Computed properties of Ca2Sr2SiGe (P-4m2)

This crystal was modelled from BaSrSi (F-43m) by replacing 50% of the Si by Ge in an ordered pattern, then replacing Ba by Ca.

How was it computed?
Structure relaxed by r2SCAN in the program VASP. Also run on that structure: PBEsol+SOC (GPAW). Relaxed separately: the hybrid HSE06 (VASP) and PBEsol (VASP).

Computing times, on virtual CPUs of a shared Intel Xeon server
Method | k-points | One run
r2SCAN (VASP) | 5×5×4 | not given
r2SCAN (GPAW) | 5×5×4 | 2.8 min on 2 CPUs
PBEsol (VASP) | 5×5×4 | not given
PBEsol+SOC (GPAW) | 5×5×4 | 1.8 min on 2 CPUs
HSE12s (VASP) | 3×3×2 | not given
HSE06 (VASP) | 3×3×2 | not given
One run is the wall time to compute the 6-atom cell from scratch, at fixed geometry with those k-points, plus any analysis of its bands, orbitals and charges, which differs between methods. Semilocal runs correct the energies, forces and stresses of HSE12s (VASP) and HSE06 (VASP) for a coarse k-mesh, and a single run's time leaves them out.

The HSE06 k-mesh is coarse, which can put its gap about 0.05 eV off.

Where are the atoms?
data_Ca2Sr2SiGe
_symmetry_space_group_name_H-M 'P-4m2'
_symmetry_Int_Tables_number 115
_cell_length_a 5.245
_cell_length_b 5.245
_cell_length_c 7.415
_cell_angle_alpha 90
_cell_angle_beta 90
_cell_angle_gamma 90
loop_
_atom_site_label
_atom_site_fract_x
_atom_site_fract_y
_atom_site_fract_z
Ge1 0.5 0.5 0.5
Si1 0 0 0
Sr1 0.5 0 0.2493
Ca1 0 0.5 0.2502

What does the calculation predict?
Property | Method and value
Band gap (eV) | r2SCAN gives 0.64, HSE06 gives 0.87, PBEsol gives 0.33, PBEsol+SOC gives 0.37
Formation energy (eV/atom) | r2SCAN gives −0.576, HSE06 gives −0.506, PBEsol gives −0.472
Volume per atom (Å³) | r2SCAN gives 34.00, HSE06 gives 34.14, PBEsol gives 33.00
Bulk modulus (GPa) | r2SCAN gives 34, PBEsol gives 34
Shear modulus (GPa) | r2SCAN gives 22, PBEsol gives 20
Debye temperature from elasticity (K) | r2SCAN gives 278, PBEsol gives 266
Highest TO phonon at Γ (cm⁻¹) | PBEsol gives 213

In r2SCAN the gap is direct; the valence edge is mainly Ge p; the conduction edge is mainly Ca d and Sr d. AK13 in the program VASP disagrees on the band gap, giving 1.34 eV.

What is known of its stability?
At 0 K, PBEsol finds no imaginary vibration at the zone centre.